Relaxed structures from a DFT study of S on O's site in HfSiO4 (I41/amd)

They can include metastable forms and reference structures, such as a clean host or a free molecule. Learned potentials proposed many of the starting structures, and made any amorphous part.

A periodic cell (Hf42O167SSi42, charge +1, atomic moments summing to 0.7 μB), relaxed in r2SCAN:
252
Lattice="-13.1625 0 5.9708 -6.5812 -13.1625 0 3.2906 3.2906 14.927" pbc="T T T"
O -4.51 -8.205 0.334
Si -3.285 -4.944 0.743
O -6.578 -10.133 1.172
S -6.603 -12.776 1.256
O -9.784 -12.729 1.828
O -3.288 -6.156 1.827
O -3.28 -3.726 1.823
Hf -3.29 -1.66 2.244
Si -6.579 -4.891 2.25
Si -6.584 -11.095 2.438
O -1.22 -1.771 2.649
O -7.798 -8.187 2.677
O -5.363 -8.186 2.677
O -5.358 -1.631 2.656
O -11.946 -11.529 3.316
O -7.798 -4.91 3.323
O -5.362 -4.91 3.324
O -7.823 -11.274 3.424
O -5.343 -11.286 3.42
Hf -9.868 -4.94 3.729
Hf -3.296 -4.936 3.737
Si -6.581 -1.64 3.73
Hf -9.9 -11.502 3.758
Si -6.58 -8.171 3.757
O -9.872 -2.866 4.14
O -3.299 -2.859 4.147
O -3.266 -0.425 4.139
O -9.896 -9.438 4.154
O -9.878 -7.008 4.151
O -3.288 -7.005 4.151
O -0.003 -0.401 4.75
O -13.166 -9.483 4.805
O -13.164 -7.065 4.802
O -6.582 -6.964 4.833
O -6.585 -2.851 4.814
O -6.586 -0.428 4.813
O -6.578 -9.387 4.851
Hf -13.178 -11.54 5.235
Si -9.879 -8.223 5.233
Hf -13.163 -5.047 5.188
Hf -6.585 -4.914 5.237
Si -9.878 -1.651 5.218
Si -3.288 -1.64 5.225
Hf -6.584 -11.491 5.3
O -17.705 -11.498 5.636
O -15.264 -11.534 5.643
O -11.1 -11.525 5.644
O -11.099 -4.956 5.636
O -8.663 -4.931 5.639
O -4.509 -4.926 5.639
O -2.074 -4.927 5.638
O -8.667 -11.532 5.668
O -15.239 -8.248 6.304
O -11.095 -8.24 6.311
O -8.661 -8.223 6.311
O -4.504 -8.221 6.31
O -11.109 -1.693 6.288
O -8.672 -1.636 6.311
O -4.508 -1.635 6.301
O -2.071 -1.638 6.302
Si -16.482 -11.513 6.721
Si -9.889 -11.523 6.733
Hf -13.166 -8.289 6.72
Hf -6.584 -8.206 6.729
Si -9.88 -4.947 6.716
Si -3.291 -4.929 6.715
Hf -13.158 -1.976 6.651
Hf -6.582 -1.65 6.717
O -13.171 -10.334 7.134
O -6.583 -10.303 7.146
O -13.165 -6.255 7.137
O -6.584 -6.144 7.14
O -13.163 -3.888 7.116
O -6.588 -3.713 7.135
O -6.593 0.411 7.136
O 0 0.425 7.132
O -16.465 -10.299 7.8
O -9.881 -10.305 7.808
O -9.877 -6.16 7.799
O -3.29 -6.147 7.79
O -9.884 -3.73 7.797
O -3.29 -3.714 7.797
O -9.956 0.43 7.801
O -3.307 0.425 7.81
Si -13.164 -11.542 8.221
Hf -16.45 -8.222 8.217
Hf -9.876 -8.232 8.215
Hf -3.287 -8.225 8.196
Si -13.164 -5.07 8.236
Si -6.584 -4.929 8.217
Hf -9.87 -1.662 8.215
Hf -3.292 -1.642 8.213
Si 0 1.636 8.223
O -14.382 -8.257 8.631
O -11.947 -8.262 8.634
O -7.798 -8.23 8.625
O -5.364 -8.227 8.624
O -11.944 -1.764 8.616
O -7.804 -1.645 8.627
O -5.37 -1.649 8.621
O -1.216 -1.646 8.62
O -14.385 -11.534 9.291
O -11.95 -11.53 9.298
O -14.381 -4.985 9.298
O -11.946 -4.987 9.298
O -7.801 -4.932 9.293
O -5.366 -4.93 9.291
O -1.217 1.635 9.295
O 1.221 1.635 9.29
Hf -16.429 -11.506 9.729
Si -13.165 -8.25 9.71
Si -6.581 -8.228 9.703
Hf -9.868 -4.945 9.706
Hf -3.29 -4.925 9.69
Si -13.163 -1.672 9.696
Si 0.001 -1.651 9.699
Si -6.584 -1.648 9.704
Hf -3.293 1.645 9.708
O -16.436 -9.438 10.126
O -9.865 -9.446 10.123
O -9.869 -7.014 10.118
O -3.29 -7.003 10.091
O -9.866 -2.866 10.118
O -3.291 -2.854 10.113
O -9.896 -0.43 10.109
O -3.289 -0.424 10.117
O -13.166 -9.46 10.793
O -6.579 -9.446 10.782
O -13.163 -7.028 10.786
O -6.584 -7.011 10.783
O -13.16 -2.863 10.805
O -6.584 -2.862 10.784
O -6.584 -0.432 10.784
O 0.006 -0.437 10.781
Si -16.45 -8.22 11.201
Si -9.871 -8.228 11.198
Si -3.291 -8.226 11.15
Hf -13.162 -4.95 11.209
Hf -6.581 -4.933 11.195
Si -9.876 -1.645 11.194
Si -3.291 -1.638 11.195
Hf -6.57 1.637 11.206
Hf 0.005 1.637 11.194
O -17.663 -11.538 11.638
O -15.23 -11.526 11.612
O -11.087 -4.939 11.608
O -8.653 -4.943 11.608
O -4.507 -4.913 11.597
O -2.072 -4.915 11.595
O -4.499 1.65 11.612
O 2.077 1.615 11.592
O -2.065 1.652 11.61
O -4.506 -8.212 12.236
O -15.235 -8.224 12.281
O -11.084 -8.228 12.28
O -8.652 -8.225 12.279
O -11.093 -1.64 12.272
O -8.659 -1.64 12.272
O -4.506 -1.631 12.275
O -2.073 -1.635 12.273
Hf -13.158 -8.235 12.69
Hf -6.595 -8.227 12.676
Si -9.869 -4.94 12.685
Si -3.289 -4.89 12.667
Hf -13.163 -1.657 12.69
Hf -0.003 -1.655 12.682
Hf -6.581 -1.647 12.687
Si -9.858 1.636 12.701
Si -3.28 1.659 12.686
O -13.156 -10.306 13.105
O -6.556 -10.3 13.104
O -13.161 -6.156 13.099
O -6.568 -6.155 13.104
O -13.161 -3.724 13.107
O -6.578 -3.721 13.097
O -6.575 0.426 13.101
O 0.005 0.423 13.096
O -3.29 -6.105 13.743
O -16.444 -10.306 13.77
O -9.859 -10.29 13.768
O -9.866 -6.156 13.766
O -9.871 -3.724 13.761
O -3.288 -3.679 13.755
O -9.856 0.421 13.78
O -3.278 0.446 13.768
Hf -3.292 -8.147 14.038
Hf -9.867 -8.223 14.185
Si -13.161 -4.942 14.182
Si -6.576 -4.933 14.181
Hf -9.869 -1.656 14.179
Hf -3.288 -1.608 14.176
Si -6.573 1.641 14.182
Si 0.012 1.639 14.174
O -14.375 -8.23 14.592
O -11.94 -8.23 14.595
O -7.775 -8.237 14.597
O -5.334 -8.2 14.588
O -7.794 -1.654 14.591
O -11.944 -1.65 14.59
O -5.36 -1.639 14.594
O -1.211 -1.64 14.59
O 1.243 1.597 15.244
O -14.378 -4.942 15.258
O -11.943 -4.944 15.259
O -7.793 -4.939 15.259
O -5.359 -4.914 15.261
O -7.789 1.639 15.259
O -5.356 1.645 15.261
O -1.194 1.66 15.266
Si -13.159 -8.231 15.67
Si -6.557 -8.218 15.674
Hf -9.868 -4.945 15.665
Hf -3.289 -4.824 15.657
Si -6.578 -1.647 15.671
Hf -9.863 1.628 15.669
Hf -3.284 1.662 15.671
O -16.452 -9.454 16.07
O -9.865 -9.441 16.086
O -9.867 -7.015 16.085
O -9.871 -2.88 16.075
O -3.288 -2.809 16.091
O -9.87 -0.447 16.087
O -3.283 -0.394 16.09
O -13.164 -2.868 16.749
O -13.162 -9.446 16.753
O -13.159 -7.015 16.752
O -6.574 -7.004 16.755
O -6.576 -2.862 16.754
O -6.584 -0.432 16.752
Si -9.872 -8.228 17.166
Hf -13.161 -4.94 17.161
Hf -6.582 -4.928 17.172
Si -9.871 -1.669 17.156
Hf -6.576 1.639 17.16
O -11.09 -4.964 17.573
O -8.655 -4.958 17.572
O -8.65 1.615 17.562
O -4.505 1.655 17.579
O -15.238 -8.213 18.207
O -11.089 -8.236 18.246
O -11.086 -1.689 18.238
O -8.656 -1.688 18.239
Hf -13.151 -8.231 18.644
Si -9.873 -4.984 18.644
Si -9.868 1.625 18.637
O -13.177 -6.162 19.075
O -13.16 -3.728 19.067
O -6.601 2.863 19.075
O -9.869 0.358 19.691
O -9.868 2.84 19.696
Si -13.165 -4.94 20.151
O -11.938 -1.668 20.56

A periodic cell (Hf42O167SSi42, charge +3, atomic moments summing to 0.7 μB), relaxed in r2SCAN:
252
Lattice="-13.1625 0 5.9708 -6.5812 -13.1625 0 3.2906 3.2906 14.927" pbc="T T T"
O -4.501 -8.22 0.297
Si -3.28 -4.921 0.738
O -6.743 -10.06 1.216
O -9.896 -12.727 1.832
O -3.263 -6.141 1.815
O -3.278 -3.715 1.832
Si -6.583 -4.874 2.24
Hf -3.304 -1.642 2.245
O -7.802 -8.1 2.639
O -5.336 -8.005 2.556
O -1.177 -1.66 2.636
Si -6.807 -10.633 2.689
O -5.364 -1.624 2.659
O -7.887 -11.594 3.344
O -11.975 -11.506 3.315
O -7.787 -4.946 3.332
O -5.37 -4.95 3.323
Si -6.528 -8.106 3.623
Hf -9.956 -11.527 3.74
Hf -9.877 -4.936 3.728
Hf -3.283 -4.942 3.732
Si -6.586 -1.633 3.729
O -6.423 -9.753 4.07
O -9.832 -9.455 4.143
O -3.298 -7.025 4.138
O -9.856 -2.863 4.14
O -3.275 -2.863 4.143
O -9.865 -7.016 4.152
O -3.281 -0.428 4.152
O -13.155 -9.461 4.801
O -13.153 -7.038 4.799
O -6.579 -2.862 4.801
O 0.028 -0.464 4.796
O -6.583 -0.427 4.818
O -6.559 -7.161 4.901
Hf -13.182 -11.525 5.219
Si -9.836 -8.24 5.226
Hf -13.162 -5.001 5.187
Hf -6.581 -4.905 5.219
Si -9.866 -1.659 5.23
Si -3.279 -1.651 5.229
Hf -6.682 -11.697 5.377
O -15.243 -11.494 5.614
O -11.109 -11.519 5.637
O -8.645 -4.958 5.635
O -11.087 -4.949 5.635
O -4.519 -4.943 5.631
O -2.082 -4.947 5.631
O -8.682 -11.524 5.682
O -17.693 -11.441 5.663
O -8.593 -8.288 6.287
O -4.561 -8.276 6.28
O -15.229 -8.248 6.294
O -11.054 -8.248 6.306
O -11.078 -1.738 6.323
O -8.646 -1.663 6.307
O -4.5 -1.651 6.302
O -2.059 -1.633 6.306
Si -16.425 -11.497 6.705
Si -9.918 -11.519 6.744
Hf -13.143 -8.269 6.699
Si -9.866 -4.968 6.712
Si -3.298 -4.943 6.71
Hf -13.157 -1.915 6.737
Hf -6.568 -1.635 6.716
Hf -6.579 -8.129 6.866
O -13.161 -10.32 7.13
O -6.577 -10.296 7.051
O -13.155 -6.237 7.124
O -6.585 -6.114 7.149
O -13.165 -3.853 7.127
O -6.584 -3.703 7.117
O -6.583 0.425 7.132
O -0.014 0.431 7.167
S -19.14 -12.641 7.333
O -16.46 -10.313 7.817
O -9.895 -10.301 7.809
O -9.855 -6.187 7.785
O -3.314 -6.167 7.778
O -9.852 -3.759 7.802
O -3.288 -3.724 7.789
O -9.829 0.419 7.764
O -3.311 0.425 7.805
Si -13.127 -11.529 8.21
Si -6.581 -11.467 8.224
Hf -16.423 -8.193 8.179
Hf -9.889 -8.239 8.227
Hf -3.28 -8.233 8.193
Si -13.156 -5.059 8.229
Si -6.582 -4.889 8.226
Hf -9.835 -1.71 8.209
Hf -3.287 -1.646 8.215
O -14.379 -8.259 8.619
O -11.946 -8.257 8.624
O -1.209 -1.651 8.623
O -7.786 -1.644 8.623
O -5.359 -1.637 8.621
O -18.687 -11.797 8.668
O -7.792 -8.213 8.656
O -5.373 -8.205 8.653
O -11.912 -1.831 8.671
O -14.353 -11.525 9.291
O -11.934 -11.52 9.302
O -14.375 -4.992 9.293
O -11.939 -4.994 9.293
O -7.797 -4.919 9.297
O -5.364 -4.909 9.289
O -1.22 1.702 9.28
O 1.213 1.696 9.296
Hf -16.328 -11.536 9.67
Si -13.165 -8.257 9.701
Hf -9.865 -4.951 9.712
Hf -3.291 -4.923 9.686
Si -13.146 -1.725 9.717
Si -6.57 -1.635 9.705
Si 0.006 -1.634 9.707
Hf -3.282 1.65 9.715
Si -6.582 -8.209 9.752
O -16.512 -9.462 10.085
O -9.871 -9.439 10.124
O -9.877 -7.014 10.116
O -3.291 -6.996 10.1
O -9.833 -2.873 10.117
O -3.288 -2.846 10.112
O -9.896 -0.434 10.083
O -3.277 -0.414 10.11
O -13.173 -9.468 10.783
O -6.582 -9.427 10.816
O -13.17 -7.042 10.78
O -6.584 -6.989 10.809
O -13.205 -2.906 10.814
O -6.577 -2.846 10.785
O -6.585 -0.414 10.778
O 0.015 -0.406 10.774
Si -16.487 -8.249 11.181
Si -9.88 -8.223 11.203
Si -3.295 -8.212 11.165
Hf -13.165 -4.982 11.206
Hf -6.583 -4.914 11.204
Si -9.875 -1.647 11.184
Si -3.286 -1.626 11.191
Hf -6.558 1.64 11.229
Hf 0.013 1.66 11.224
O -17.726 -11.537 11.475
O -15.276 -11.518 11.574
O -11.093 -4.934 11.607
O -8.657 -4.941 11.61
O -4.509 -4.899 11.591
O -2.067 -4.902 11.588
O -4.498 1.661 11.616
O -2.06 1.666 11.611
O 2.084 1.712 11.655
O -15.27 -8.249 12.261
O -11.097 -8.225 12.278
O -8.661 -8.211 12.283
O -4.506 -8.203 12.266
O -11.105 -1.658 12.251
O -8.664 -1.616 12.267
O -4.506 -1.606 12.268
O -2.069 -1.609 12.271
Si -16.523 -11.518 12.632
Si -3.286 -4.861 12.645
Hf -13.172 -8.243 12.681
Hf -6.608 -8.211 12.705
Si -9.876 -4.926 12.686
Hf -13.16 -1.726 12.727
Hf -6.584 -1.634 12.686
Hf 0.001 -1.638 12.685
Si -3.276 1.682 12.688
O -13.181 -10.306 13.102
O -6.571 -10.282 13.13
O -13.17 -6.174 13.096
O -6.558 -6.142 13.117
O -13.163 -3.75 13.111
O -6.599 -3.704 13.091
O -6.593 0.44 13.101
O 0.015 0.443 13.107
O -16.516 -10.303 13.719
O -3.291 -6.066 13.744
O -3.283 -3.645 13.726
O -9.944 0.437 13.723
O -9.86 -10.269 13.769
O -9.877 -6.138 13.769
O -9.876 -3.705 13.759
O -3.284 0.473 13.773
Hf -3.33 -8.076 14.073
Hf -9.876 -8.203 14.184
Si -13.165 -4.968 14.186
Si -6.586 -4.912 14.179
Hf -9.87 -1.633 14.166
Hf -3.292 -1.564 14.163
Si -6.597 1.649 14.192
Si 0.014 1.653 14.196
O -14.388 -8.239 14.581
O -11.952 -8.233 14.589
O -7.776 -8.198 14.596
O -5.32 -8.231 14.631
O -11.948 -1.65 14.585
O -7.803 -1.625 14.589
O -5.368 -1.618 14.588
O -1.211 -1.623 14.592
O -5.367 -4.863 15.25
O -14.384 -4.951 15.253
O -11.949 -4.944 15.26
O -7.798 -4.923 15.262
O -7.823 1.647 15.263
O 1.239 1.632 15.28
O -5.378 1.661 15.266
O -1.202 1.653 15.275
Hf -3.288 -4.753 15.586
Si -13.171 -8.23 15.662
Si -6.568 -8.216 15.684
Hf -9.876 -4.92 15.661
Si -6.586 -1.624 15.667
Hf -9.88 1.658 15.676
Hf -3.295 1.687 15.67
O -3.309 -2.762 16.047
O -16.452 -9.432 16.065
O -9.873 -9.422 16.081
O -9.877 -6.993 16.082
O -9.869 -2.846 16.075
O -9.879 -0.402 16.084
O -3.29 -0.363 16.104
O -13.174 -7.014 16.743
O -13.18 -9.437 16.759
O -6.546 -6.996 16.761
O -13.16 -2.849 16.754
O -6.594 -2.838 16.755
O -6.585 -0.414 16.756
Si -9.894 -8.208 17.153
Hf -13.159 -4.926 17.152
Hf -6.601 -4.903 17.154
Si -9.873 -1.63 17.153
Hf -6.591 1.65 17.177
O -11.085 -4.941 17.569
O -8.649 -4.943 17.574
O -8.657 1.697 17.624
O -4.516 1.676 17.585
O -15.258 -8.205 18.244
O -11.104 -8.226 18.235
O -11.082 -1.647 18.241
O -8.66 -1.645 18.242
Hf -13.157 -8.222 18.622
Si -9.87 -4.958 18.643
Si -9.864 1.705 18.717
O -13.162 -6.157 19.052
O -13.144 -3.715 19.06
O -6.601 2.877 19.11
O -9.873 0.424 19.745
O -9.852 2.894 19.878
Si -13.148 -4.938 20.128
O -11.934 -1.645 20.557

A periodic cell (Hf16O63SSi16, charge +2), relaxed in r2SCAN:
96
Lattice="6.5812 -6.5812 5.9708 6.5812 6.5812 5.9708 -6.5812 -6.5812 5.9708" pbc="T T T"
S 0.726 0.082 1.58
O -1.22 -1.739 2.589
O 1.166 -1.15 2.69
Si -0.142 -1.547 3.765
Hf 3.34 1.679 3.759
O 3.226 -2.82 4.108
O 3.327 -0.403 4.141
O 0.078 -2.8 4.742
O -0.144 -0.343 4.822
Hf 0.015 -4.902 5.213
Si 3.275 -1.62 5.22
O 4.557 -4.967 5.632
O -4.52 -4.943 5.634
O -2.07 -4.887 5.615
O 2.105 -4.919 5.626
O 4.535 1.668 5.643
O 2.091 1.62 5.684
O 4.503 -1.678 6.286
O 2.058 -1.59 6.295
Hf 6.423 4.663 6.526
Si -3.273 -4.922 6.707
Si 3.324 -4.934 6.709
Hf -0.014 -1.603 6.72
Hf 6.563 -1.649 6.719
Si 3.317 1.64 6.734
O -0.004 -6.112 7.098
O 6.567 -3.853 7.07
O 0.007 -3.678 7.107
O 6.57 0.376 7.132
O 6.621 2.78 7.116
O 3.344 -6.152 7.79
O -3.19 -6.145 7.792
O -3.311 -3.718 7.796
O 3.292 -3.716 7.784
O 3.344 0.429 7.819
O 3.308 2.868 7.798
Hf -3.178 -8.23 8.2
Hf 3.248 -8.226 8.209
Si 0.006 -4.901 8.182
Hf 3.274 -1.648 8.215
Si 6.585 1.577 8.217
Si 6.613 -4.708 8.42
O -1.196 -8.212 8.607
O 1.215 -8.18 8.611
O 5.353 -1.674 8.611
O 7.767 -1.688 8.614
O -1.239 -1.589 8.598
O 1.201 -1.6 8.612
O -1.197 -4.924 9.278
O 1.219 -4.946 9.264
O 7.8 1.637 9.285
O 5.373 1.653 9.285
O 5.342 -4.804 9.358
O 7.823 -4.655 9.468
Si 0.014 -8.199 9.686
Hf 3.272 -4.926 9.709
Si -0.024 -1.6 9.664
Si 6.556 -1.614 9.704
Hf 3.312 1.641 9.705
Hf 9.854 1.646 9.688
O 3.259 -9.44 10.101
O 3.312 -7.01 10.107
O 3.254 -2.861 10.101
O 9.882 -2.842 10.103
O 3.25 -0.432 10.148
O 9.828 -0.413 10.093
O -0.052 -2.888 10.685
O 0.002 -9.422 10.753
O -0.014 -7.014 10.783
O 6.533 -2.789 10.827
O -0.037 -0.42 10.803
O 6.573 -0.378 10.756
Hf 0.004 -11.434 11.036
Hf 0.016 -4.996 11.149
Si 3.272 -8.23 11.187
Si 3.247 -1.67 11.207
Si 9.807 -1.625 11.164
Hf 6.574 -4.85 11.28
O 2.059 -4.945 11.599
O 4.49 -4.898 11.633
O 11.033 -1.643 12.236
O 2.048 -8.228 12.262
O 4.494 -8.249 12.26
O 2.044 -1.79 12.308
O 4.483 -1.637 12.276
O 8.624 -1.625 12.266
Si 3.268 -4.926 12.693
Hf 6.568 -1.589 12.661
O 6.576 -6.118 13.102
O 6.59 -3.67 13.111
O 3.266 -6.149 13.763
O 3.265 -3.714 13.785
Hf 3.271 -8.224 14.157
Si 6.583 -4.9 14.158
O 5.363 -4.89 15.233
O 7.797 -4.914 15.236

A periodic cell (Hf16O63SSi16, charge +4), relaxed in HSE06:
96
Lattice="6.5812 -6.5812 5.9708 6.5812 6.5812 5.9708 -6.5812 -6.5812 5.9708" pbc="T T T"
S 1.023 0.644 1.332
O -1.184 -1.579 2.612
O 1.21 -1.72 2.668
Si -0.007 -1.67 3.738
Hf 3.43 1.648 3.735
O 3.221 -0.427 4.124
O 3.302 -2.865 4.154
O -0.06 -2.887 4.799
O 0.035 -0.454 4.831
Hf -0.003 -4.923 5.207
Si 3.258 -1.635 5.218
O -2.181 -4.914 5.518
O 2.025 1.652 5.493
O 2.04 -4.916 5.642
O 4.483 1.655 5.607
O 4.466 -4.983 5.653
O -4.726 -5.09 6.196
O 2.046 -1.678 6.306
O 4.479 -1.583 6.277
Hf 6.572 -1.518 6.641
Si 3.219 1.654 6.624
Si 3.242 -4.939 6.732
Hf 6.569 4.775 6.716
Si -3.094 -4.929 6.803
Hf -0.008 -1.664 6.767
O -0.041 -6.098 7.13
O -0.045 -3.706 7.118
O 6.588 0.479 7.073
O 6.58 2.837 7.125
O 6.322 -3.561 7.167
O 3.204 0.451 7.721
O 3.255 2.855 7.721
O -3.037 -6.159 7.826
O 3.227 -6.158 7.79
O -3.162 -3.706 7.818
O 3.323 -3.726 7.8
Hf -3.277 -8.28 8.222
Hf 3.292 -8.215 8.198
Si 0.019 -4.889 8.21
Hf 3.259 -1.642 8.187
Si 6.597 1.623 8.198
O 7.807 -1.484 8.525
O -1.207 -8.217 8.64
O 1.216 -8.181 8.632
O 7.768 -5.062 8.645
O 5.351 -1.509 8.589
Si 6.351 -4.073 8.663
O -1.204 -1.559 8.674
O 1.204 -1.599 8.665
O 5.379 1.593 9.249
O 5.339 -5.098 9.308
O -1.163 -4.887 9.319
O 1.224 -4.892 9.275
O 7.772 1.607 9.302
Hf 3.344 1.636 9.525
Si 6.611 -1.541 9.587
Si 0.008 -8.175 9.703
Hf 3.248 -4.957 9.714
Hf 9.826 1.638 9.696
Si 0.004 -1.547 9.758
O 6.678 -3.175 10.043
O 3.284 -9.484 10.093
O 3.307 -7.037 10.112
O 3.35 -2.85 10.086
O 9.821 -2.857 10.093
O 3.252 -0.392 10.129
O 9.856 -0.424 10.127
O 0.006 -9.383 10.78
O 0.003 -6.955 10.751
O -0.006 -2.811 10.793
O 6.595 -0.577 10.85
O 0.011 -0.358 10.91
Hf -0.183 -11.377 11.126
Si 3.303 -8.261 11.179
Hf 0.018 -4.903 11.174
Si 9.847 -1.652 11.189
Si 3.323 -1.647 11.178
Hf 6.481 -5.093 11.357
O 2.069 -4.922 11.599
O 4.485 -4.922 11.65
O 2.082 -8.286 12.242
O 4.559 -1.705 12.241
O 4.516 -8.215 12.271
O 2.112 -1.683 12.274
O 8.618 -1.687 12.256
O 11.072 -1.647 12.269
Si 3.253 -4.929 12.702
Hf 6.585 -1.553 12.806
O 6.612 -3.7 13.048
O 6.596 -6.121 13.171
O 3.279 -6.137 13.772
O 3.253 -3.732 13.786
Hf 3.32 -8.184 14.168
Si 6.612 -4.861 14.209
O 5.36 -4.853 15.249
O 7.784 -4.866 15.348

A periodic cell (Hf16O63SSi16, charge +3, net moment 1 μB), relaxed in HSE06:
96
Lattice="6.5812 -6.5812 5.9708 6.5812 6.5812 5.9708 -6.5812 -6.5812 5.9708" pbc="T T T"
S 0.704 0.561 1.361
O -1.166 -1.612 2.627
O 1.244 -1.801 2.702
Si 0.015 -1.697 3.746
Hf 3.389 1.637 3.697
O 3.239 -0.427 4.113
O 3.335 -2.861 4.167
O -0.041 -2.888 4.833
O 0.031 -0.458 4.812
Hf 0.01 -4.929 5.227
Si 3.276 -1.628 5.22
O 2.013 1.641 5.509
O -2.058 -4.923 5.614
O 2.09 -4.92 5.642
O 4.459 1.655 5.608
O 4.541 -4.966 5.673
O -4.51 -4.86 5.659
O 2.057 -1.655 6.302
O 4.489 -1.564 6.288
Hf 6.587 -1.507 6.639
Si -3.24 -4.909 6.699
Si 3.301 -4.934 6.729
Si 3.211 1.654 6.656
Hf 6.587 4.741 6.735
Hf 0.005 -1.67 6.77
O 0.002 -6.106 7.143
O -0.004 -3.699 7.144
O 6.547 0.472 7.095
O 6.564 2.809 7.147
O 6.395 -3.514 7.181
O 3.248 2.859 7.747
O -3.23 -6.154 7.755
O 3.247 -6.153 7.795
O -3.28 -3.728 7.811
O 3.322 -3.715 7.8
O 3.2 0.455 7.757
Hf -3.279 -8.27 8.215
Hf 3.312 -8.225 8.205
Si 0.007 -4.894 8.215
Hf 3.268 -1.621 8.199
Si 6.57 1.606 8.234
O 7.822 -1.445 8.53
O -1.201 -8.185 8.633
O 1.226 -8.186 8.635
O 5.362 -1.541 8.611
O 7.657 -5.183 8.67
Si 6.349 -4.053 8.661
O -1.197 -1.576 8.682
O 1.209 -1.588 8.67
O 5.291 -5.025 9.314
O -1.205 -4.911 9.292
O 1.194 -4.894 9.301
O 5.36 1.59 9.293
O 7.774 1.593 9.311
Si 6.633 -1.542 9.592
Si 0.012 -8.16 9.698
Hf 3.219 -4.946 9.718
Hf 3.29 1.647 9.656
Hf 9.856 1.64 9.719
Si 0.012 -1.552 9.768
O 6.736 -3.179 10.038
O 3.338 -9.442 10.089
O 3.319 -7.014 10.119
O 3.334 -2.858 10.1
O 9.829 -2.864 10.094
O 3.281 -0.416 10.138
O 9.88 -0.433 10.138
O 0.004 -6.94 10.747
O 0.002 -9.359 10.774
O -0.008 -2.826 10.791
O 6.61 -0.591 10.862
O 0.031 -0.37 10.92
Hf -0.044 -11.365 11.113
Si 3.319 -8.237 11.186
Hf -0.017 -4.906 11.192
Si 3.324 -1.658 11.192
Si 9.863 -1.662 11.195
Hf 6.47 -5.098 11.33
O 2.045 -4.926 11.624
O 4.468 -4.929 11.651
O 2.089 -8.242 12.236
O 4.565 -1.708 12.248
O 4.524 -8.221 12.287
O 2.113 -1.714 12.284
O 8.631 -1.696 12.258
O 11.085 -1.663 12.277
Si 3.243 -4.934 12.715
Hf 6.597 -1.553 12.805
O 6.574 -3.697 13.012
O 6.555 -6.127 13.141
O 3.287 -6.144 13.782
O 3.266 -3.735 13.796
Hf 3.325 -8.198 14.172
Si 6.569 -4.861 14.169
O 5.362 -4.859 15.247
O 7.769 -4.853 15.252

A periodic cell (Hf16O63SSi16, charge +2), relaxed in HSE06:
96
Lattice="6.5812 -6.5812 5.9708 6.5812 6.5812 5.9708 -6.5812 -6.5812 5.9708" pbc="T T T"
S 0.782 0.453 1.223
O -1.161 -1.561 2.582
O 1.242 -1.804 2.666
Si 0.018 -1.639 3.713
Hf 3.336 1.65 3.792
O 3.338 -2.888 4.15
O 3.25 -0.449 4.153
O -0.074 -2.846 4.796
O 0.059 -0.4 4.766
Hf -0.009 -4.911 5.231
Si 3.283 -1.664 5.221
O 4.473 -4.983 5.628
O -2.27 -4.938 5.564
O 2.048 -4.925 5.634
O 4.544 1.623 5.627
O 2.111 1.625 5.66
O -4.815 -5.283 6.14
O 2.071 -1.693 6.297
O 4.502 -1.636 6.29
Hf 6.564 4.718 6.633
Si 3.256 -4.944 6.712
Hf -0.009 -1.635 6.698
Hf 6.573 -1.587 6.694
Si 3.334 1.631 6.697
Si -3.238 -4.992 6.823
O -0.05 -6.122 7.107
O -0.042 -3.719 7.108
O 6.464 -3.62 7.096
O 6.615 0.415 7.123
O 6.585 2.78 7.097
O 3.295 -6.153 7.784
O -3.295 -3.736 7.797
O 3.302 -3.736 7.782
O 3.324 0.424 7.777
O 3.351 2.85 7.767
O -3.164 -6.185 7.878
Hf -3.273 -8.291 8.218
Hf 3.294 -8.215 8.19
Si -0.002 -4.922 8.195
Hf 3.281 -1.672 8.199
Si 6.609 1.601 8.207
Si 6.635 -4.541 8.376
O -1.202 -8.242 8.607
O 1.226 -8.197 8.596
O 7.781 -1.663 8.633
O -1.219 -1.629 8.594
O 1.208 -1.649 8.61
O 5.356 -1.604 8.628
O -1.192 -4.922 9.292
O 1.228 -4.944 9.252
O 5.392 -4.91 9.285
O 5.39 1.637 9.268
O 7.796 1.653 9.29
O 7.834 -4.569 9.432
Hf 3.361 1.622 9.57
Si 0.016 -8.215 9.665
Hf 3.295 -4.948 9.697
Si -0.012 -1.629 9.672
Si 6.564 -1.604 9.71
Hf 9.834 1.628 9.666
O 3.249 -9.488 10.108
O 3.307 -7.044 10.094
O 3.318 -2.864 10.089
O 9.931 -2.851 10.115
O 3.236 -0.415 10.121
O 9.862 -0.425 10.103
O 0.017 -9.433 10.736
O -0.01 -2.881 10.728
O 0.005 -7.015 10.753
O 6.511 -2.807 10.807
O -0.036 -0.429 10.765
O 6.577 -0.385 10.773
Hf -0.167 -11.448 11.065
Hf 0.035 -4.973 11.145
Si 3.285 -8.257 11.177
Si 3.294 -1.657 11.175
Si 9.876 -1.638 11.18
Hf 6.604 -4.906 11.25
O 4.523 -4.959 11.604
O 2.095 -4.947 11.58
O 2.076 -1.731 12.244
O 2.068 -8.261 12.254
O 4.495 -8.23 12.255
O 4.493 -1.629 12.268
O 8.665 -1.643 12.258
O 11.094 -1.636 12.256
Si 3.304 -4.96 12.666
Hf 6.573 -1.623 12.669
O 6.63 -6.143 13.108
O 6.636 -3.715 13.112
O 3.267 -6.166 13.749
O 3.304 -3.757 13.754
Hf 3.287 -8.225 14.171
Si 6.631 -4.932 14.175
O 5.369 -4.926 15.209
O 7.809 -4.923 15.316
